Cu2Ag5In3 (Pm)

Cu2Ag5In3 was derived from Co2Ag5In3 (Pm; itself made from Ni2In3 by substitution) by replacing Co by Cu.

Method
We optimised the atoms and lattice with plane-wave PBE, keeping the symmetry. For comparison we relaxed it with the machine-learned potential PET-OMat-S.

Computing times, on virtual CPUs of a shared Intel Xeon (Granite Rapids) server
Method | k-points | One run
PBE | 6×10×4 | 2.2 min on 4 CPUs
r2SCAN | 6×10×4 | 4.5 min on 1 CPU
PET-OMat-S | n/a | under 1 s on 1 CPU
One run is the wall time to compute the 10-atom cell from scratch, at fixed geometry with those k-points, plus any analysis of its bands, orbitals and charges, which differs between methods.

The density of states is a broadened average over interpolated bands, and can be 20% or more from the value at the Fermi level itself. In a related crystal, the density of states at E_F still moved on a denser k-mesh.

Structure
data_Cu2Ag5In3
_symmetry_space_group_name_H-M 'Pm'
_symmetry_Int_Tables_number 6
_cell_length_a 6.641
_cell_length_b 3.121
_cell_length_c 9.428
_cell_angle_alpha 90
_cell_angle_beta 100.43
_cell_angle_gamma 90
loop_
_atom_site_label
_atom_site_fract_x
_atom_site_fract_y
_atom_site_fract_z
Cu1 0.1629 0 0.3015
Cu2 0.8459 0.5 0.2001
Ag1 0.198 0.5 0.8063
Ag2 0.8239 0 0.7088
Ag3 0.0094 0 0.0132
Ag4 0.6039 0 0.3469
Ag5 0.3643 0.5 0.1271
In1 0.628 0.5 0.9188
In2 0.395 0 0.5892
In3 0.9687 0.5 0.4881

Properties
Formation energy (eV/atom): PBE gives 0.074, PET-OMat-S gives 0.065
Volume per atom (Å³): PBE gives 19.22, PET-OMat-S gives 19.11
Density of states at E_F (states/eV per atom): PBE gives 0.29

It has no band gap in PBE.

Stability
At 0 K, PET-OMat-S finds almost no stiffness against one strain. In PBE it is unstable against its elements.